Relaxed structures: ZrAuInSn

One point defect at a time was put into ZrAuInSn: Zr vacancy; Zr-on-Sn antisite; Zr-on-Au antisite. The perfect cell has 32 atoms. Its lattice was held, and the atoms relaxed.

ZrAuInSn (Pmmm), relaxed in PBEsol:
{"group": "Pmmm", "cell": {"a": 4.125, "b": 4.34, "c": 4.537}, "sites": [["Au", "1g", 0, 0.5, 0.5], ["In", "1d", 0.5, 0, 0.5], ["Sn", "1f", 0.5, 0.5, 0], ["Zr", "1a", 0, 0, 0]]}

A neutral Zr vacancy in ZrAuInSn (Pmmm), 32-atom cell, relaxed in r2SCAN:
{"group": "Fmmm", "cell": {"a": 9.171, "b": 16.66, "c": 17.466}, "sites": [["Au", "16j", 0.25, 0.25, 0.1216], ["Au", "16n", 0.2459, 0, 0.1294], ["In", "16k", 0.25, 0.1276, 0.25], ["In", "16o", 0.2404, 0.1157, 0], ["Sn", "16m", 0, 0.1191, 0.1231], ["Sn", "16m", 0, 0.1263, 0.3769], ["Zr", "4b", 0, 0, 0.5], ["Zr", "8c", 0, 0.25, 0.25], ["Zr", "8h", 0, 0.2452, 0], ["Zr", "8i", 0, 0, 0.2516]]}

A neutral Zr vacancy in ZrAuInSn (Pmmm), 32-atom cell, relaxed in PBEsol:
{"group": "Fmmm", "cell": {"a": 9.075, "b": 16.498, "c": 17.362}, "sites": [["Au", "16j", 0.25, 0.25, 0.1224], ["Au", "16n", 0.2481, 0, 0.1286], ["In", "16k", 0.25, 0.1272, 0.25], ["In", "16o", 0.2409, 0.1167, 0], ["Sn", "16m", 0, 0.1189, 0.1228], ["Sn", "16m", 0, 0.1262, 0.3767], ["Zr", "4b", 0, 0, 0.5], ["Zr", "8c", 0, 0.25, 0.25], ["Zr", "8h", 0, 0.2461, 0], ["Zr", "8i", 0, 0, 0.2513]]}

A neutral Zr-on-Sn antisite in ZrAuInSn (Pmmm), 32-atom cell, relaxed in r2SCAN:
{"group": "Fmmm", "cell": {"a": 9.171, "b": 16.66, "c": 17.466}, "sites": [["Au", "16k", 0.25, 0.1228, 0.25], ["Au", "16o", 0.2354, 0.1216, 0.5], ["In", "16j", 0.25, 0.25, 0.1244], ["In", "16n", 0.243, 0, 0.3783], ["Sn", "4a", 0, 0, 0], ["Sn", "8c", 0, 0.25, 0.25], ["Sn", "8h", 0, 0.246, 0.5], ["Sn", "8i", 0, 0, 0.2445], ["Zr", "4b", 0, 0, 0.5], ["Zr", "16m", 0, 0.1261, 0.1221], ["Zr", "16m", 0, 0.1262, 0.3676]]}

A neutral Zr-on-Sn antisite in ZrAuInSn (Pmmm), 32-atom cell, relaxed in PBEsol:
{"group": "Fmmm", "cell": {"a": 9.075, "b": 16.498, "c": 17.362}, "sites": [["Au", "16k", 0.25, 0.1229, 0.25], ["Au", "16o", 0.2374, 0.122, 0.5], ["In", "16j", 0.25, 0.25, 0.1244], ["In", "16n", 0.2431, 0, 0.3784], ["Sn", "4a", 0, 0, 0], ["Sn", "8c", 0, 0.25, 0.25], ["Sn", "8h", 0, 0.2465, 0.5], ["Sn", "8i", 0, 0, 0.2451], ["Zr", "4b", 0, 0, 0.5], ["Zr", "16m", 0, 0.1259, 0.1224], ["Zr", "16m", 0, 0.1262, 0.3684]]}

A neutral Zr-on-Au antisite in ZrAuInSn (Pmmm), 32-atom cell, relaxed in r2SCAN:
{"group": "Fmmm", "cell": {"a": 9.171, "b": 16.66, "c": 17.466}, "sites": [["Au", "4b", 0, 0, 0.5], ["Au", "8c", 0, 0.25, 0.25], ["Au", "8h", 0, 0.2451, 0], ["Au", "8i", 0, 0, 0.2584], ["In", "16m", 0, 0.1243, 0.1286], ["In", "16m", 0, 0.1277, 0.3797], ["Sn", "16k", 0.25, 0.1258, 0.25], ["Sn", "16o", 0.2437, 0.1249, 0], ["Zr", "4a", 0, 0, 0], ["Zr", "16j", 0.25, 0.25, 0.126], ["Zr", "16n", 0.2466, 0, 0.3731]]}

A neutral Zr-on-Au antisite in ZrAuInSn (Pmmm), 32-atom cell, relaxed in PBEsol:
{"group": "Fmmm", "cell": {"a": 9.075, "b": 16.498, "c": 17.362}, "sites": [["Au", "4b", 0, 0, 0.5], ["Au", "8c", 0, 0.25, 0.25], ["Au", "8h", 0, 0.2457, 0], ["Au", "8i", 0, 0, 0.2571], ["In", "16m", 0, 0.1245, 0.1283], ["In", "16m", 0, 0.1272, 0.3789], ["Sn", "16k", 0.25, 0.1258, 0.25], ["Sn", "16o", 0.2458, 0.1249, 0], ["Zr", "4a", 0, 0, 0], ["Zr", "16j", 0.25, 0.25, 0.1258], ["Zr", "16n", 0.2473, 0, 0.3732]]}
